Relaxed structures: MgZnTe2

In MgZnTe2, one Zn atom in 8 (site 1 of 2) was replaced by Al, Ga or Ag. All runs used one cell of 32 atoms, in which the atoms and the lattice relaxed.

Al substituting for Zn (site 1 of 2) in MgZnTe2 (R3m), 1 in 8, relaxed in r2SCAN:
{"group": "R3m", "cell": {"a": 8.952, "c": 43.582}, "sites": [["Al", "3a", 0, 0, 0.5005], ["Mg", "3a", 0, 0, 0.7523], ["Mg", "3a", 0, 0, 0.9978], ["Mg", "9b", 0.0002, 0.5001, 0.7517], ["Mg", "9b", 0.1667, 0.3334, 0.3315], ["Te", "3a", 0, 0, 0.0622], ["Te", "3a", 0, 0, 0.3091], ["Te", "3a", 0, 0, 0.5622], ["Te", "3a", 0, 0, 0.8166], ["Te", "9b", 0.0008, 0.5004, 0.3087], ["Te", "9b", 0.0046, 0.5023, 0.8164], ["Te", "9b", 0.1669, 0.3337, 0.3958], ["Te", "9b", 0.167, 0.334, 0.8964], ["Zn", "3a", 0, 0, 0.2479], ["Zn", "9b", 0.0026, 0.5013, 0.5025], ["Zn", "9b", 0.1682, 0.3363, 0.5808]]}

Al substituting for Zn (site 1 of 2) in MgZnTe2 (R3m), 1 in 8, relaxed in PBEsol:
{"group": "R3m", "cell": {"a": 8.883, "c": 43.454}, "sites": [["Al", "3a", 0, 0, 0.501], ["Mg", "3a", 0, 0, 0.7526], ["Mg", "3a", 0, 0, 0.9978], ["Mg", "9b", 0.0001, 0.5001, 0.752], ["Mg", "9b", 0.1667, 0.3335, 0.3315], ["Te", "3a", 0, 0, 0.0621], ["Te", "3a", 0, 0, 0.3085], ["Te", "3a", 0, 0, 0.5626], ["Te", "3a", 0, 0, 0.8168], ["Te", "9b", 0.0007, 0.5003, 0.3082], ["Te", "9b", 0.0052, 0.5026, 0.8167], ["Te", "9b", 0.1669, 0.3337, 0.3957], ["Te", "9b", 0.167, 0.334, 0.8963], ["Zn", "3a", 0, 0, 0.2477], ["Zn", "9b", 0.0035, 0.5017, 0.5027], ["Zn", "9b", 0.1682, 0.3364, 0.5807]]}

Ga substituting for Zn (site 1 of 2) in MgZnTe2 (R3m), 1 in 8, spin-polarized, relaxed in r2SCAN:
{"group": "R3m", "cell": {"a": 8.931, "c": 43.77}, "sites": [["Ga", "3a", 0, 0, 0.5003], ["Mg", "3a", 0, 0, 0.0027], ["Mg", "3a", 0, 0, 0.2475], ["Mg", "9b", 0.1667, 0.3334, 0.3347], ["Mg", "9b", 0.1684, 0.3367, 0.5817], ["Te", "3a", 0, 0, 0.1834], ["Te", "3a", 0, 0, 0.4368], ["Te", "3a", 0, 0, 0.691], ["Te", "3a", 0, 0, 0.9392], ["Te", "9b", 0, 0.5, 0.9374], ["Te", "9b", 0, 0.5, 0.4371], ["Te", "9b", 0.1673, 0.3346, 0.0245], ["Te", "9b", 0.1743, 0.3487, 0.5177], ["Zn", "3a", 0, 0, 0.7518], ["Zn", "9b", 0.0003, 0.5002, 0.7518], ["Zn", "9b", 0.167, 0.3341, 0.8309]]}

Ga substituting for Zn (site 1 of 2) in MgZnTe2 (R3m), 1 in 8, spin-polarized, relaxed in PBEsol:
{"group": "R3m", "cell": {"a": 8.87, "c": 43.558}, "sites": [["Ga", "3a", 0, 0, 0.5], ["Mg", "3a", 0, 0, 0.0029], ["Mg", "3a", 0, 0, 0.2473], ["Mg", "9b", 0.1667, 0.3335, 0.3348], ["Mg", "9b", 0.1683, 0.3367, 0.5814], ["Te", "3a", 0, 0, 0.183], ["Te", "3a", 0, 0, 0.4369], ["Te", "3a", 0, 0, 0.6915], ["Te", "3a", 0, 0, 0.9392], ["Te", "9b", 0.0001, 0.5001, 0.4371], ["Te", "9b", 0.1667, 0.3334, 0.2707], ["Te", "9b", 0.1675, 0.3349, 0.0251], ["Te", "9b", 0.1738, 0.3475, 0.5172], ["Zn", "3a", 0, 0, 0.7521], ["Zn", "9b", 0.0007, 0.5003, 0.7522], ["Zn", "9b", 0.1675, 0.335, 0.8306]]}

Ag substituting for Zn (site 1 of 2) in MgZnTe2 (R3m), 1 in 8, spin-polarized, relaxed in r2SCAN:
{"group": "R3m", "cell": {"a": 8.868, "c": 44.096}, "sites": [["Ag", "3a", 0, 0, 0.9993], ["Mg", "3a", 0, 0, 0.5021], ["Mg", "3a", 0, 0, 0.7474], ["Mg", "9b", 0.1668, 0.3336, 0.8346], ["Mg", "9b", 0.1681, 0.3363, 0.0816], ["Te", "3a", 0, 0, 0.1915], ["Te", "3a", 0, 0, 0.4392], ["Te", "3a", 0, 0, 0.6835], ["Te", "3a", 0, 0, 0.9367], ["Te", "9b", 0.0003, 0.5001, 0.4378], ["Te", "9b", 0.1668, 0.3336, 0.5245], ["Te", "9b", 0.167, 0.3339, 0.2707], ["Te", "9b", 0.1725, 0.345, 0.0183], ["Zn", "3a", 0, 0, 0.2519], ["Zn", "9b", 0.0009, 0.5004, 0.9974], ["Zn", "9b", 0.1683, 0.3366, 0.5846]]}

Ag substituting for Zn (site 1 of 2) in MgZnTe2 (R3m), 1 in 8, spin-polarized, relaxed in PBEsol:
{"group": "R3m", "cell": {"a": 8.798, "c": 43.888}, "sites": [["Ag", "3a", 0, 0, 0.4992], ["Mg", "3a", 0, 0, 0.0022], ["Mg", "3a", 0, 0, 0.2469], ["Mg", "9b", 0.1669, 0.3338, 0.3345], ["Mg", "9b", 0.1682, 0.3364, 0.581], ["Te", "3a", 0, 0, 0.183], ["Te", "3a", 0, 0, 0.4371], ["Te", "3a", 0, 0, 0.6921], ["Te", "3a", 0, 0, 0.9393], ["Te", "9b", 0.0002, 0.5001, 0.9378], ["Te", "9b", 0.167, 0.334, 0.0251], ["Te", "9b", 0.167, 0.334, 0.7708], ["Te", "9b", 0.1714, 0.3429, 0.5177], ["Zn", "3a", 0, 0, 0.7522], ["Zn", "9b", 0.0015, 0.5007, 0.4974], ["Zn", "9b", 0.1682, 0.3365, 0.085]]}
